Relaxed structures: AuCu

In AuCu, a fraction x of the Au atoms was replaced by Ti. Every composition used one cell of 4 atoms with 2 of these sites, and the atoms and the lattice relaxed.

AuCu (P4/mmm), relaxed in OFR2 (VASP) (doubtful: the k-mesh, or the interpolation on it, may be too coarse):
{"group": "P4/mmm", "cell": {"a": 2.831, "c": 3.559}, "sites": [["Au", "1d", 0.5, 0.5, 0.5], ["Cu", "1a", 0, 0, 0]]}

TiAuCu2 (Fm-3m), unstable to distortion according to a learned potential, relaxed in PBEsol (VASP):
{"group": "Fm-3m", "cell": {"a": 6.026}, "sites": [["Au", "4b", 0, 0, 0.5], ["Cu", "8c", 0.25, 0.25, 0.25], ["Ti", "4a", 0, 0, 0]]}

TiAuCu2 (Fm-3m), unstable to distortion according to a learned potential, relaxed in OFR2 (VASP):
{"group": "Fm-3m", "cell": {"a": 6.029}, "sites": [["Au", "4a", 0, 0, 0], ["Cu", "8c", 0.25, 0.25, 0.25], ["Ti", "4b", 0, 0, 0.5]]}

TiAuCu2 (Fm-3m), unstable to distortion according to a learned potential, relaxed in vdW-DF-cx (SIESTA):
{"group": "Fm-3m", "cell": {"a": 6.051}, "sites": [["Au", "4a", 0, 0, 0], ["Cu", "8c", 0.25, 0.25, 0.25], ["Ti", "4b", 0, 0, 0.5]]}

TiCu (P4/mmm), relaxed in r2SCAN (VASP):
{"group": "P4/mmm", "cell": {"a": 2.735, "c": 3.764}, "sites": [["Cu", "1a", 0, 0, 0], ["Ti", "1d", 0.5, 0.5, 0.5]]}

TiCu (P4/mmm), relaxed in PBEsol (VASP):
{"group": "P4/mmm", "cell": {"a": 2.669, "c": 3.835}, "sites": [["Cu", "1a", 0, 0, 0], ["Ti", "1d", 0.5, 0.5, 0.5]]}

TiCu (P4/mmm), relaxed in OFR2 (VASP):
{"group": "P4/mmm", "cell": {"a": 2.72, "c": 3.745}, "sites": [["Cu", "1a", 0, 0, 0], ["Ti", "1d", 0.5, 0.5, 0.5]]}
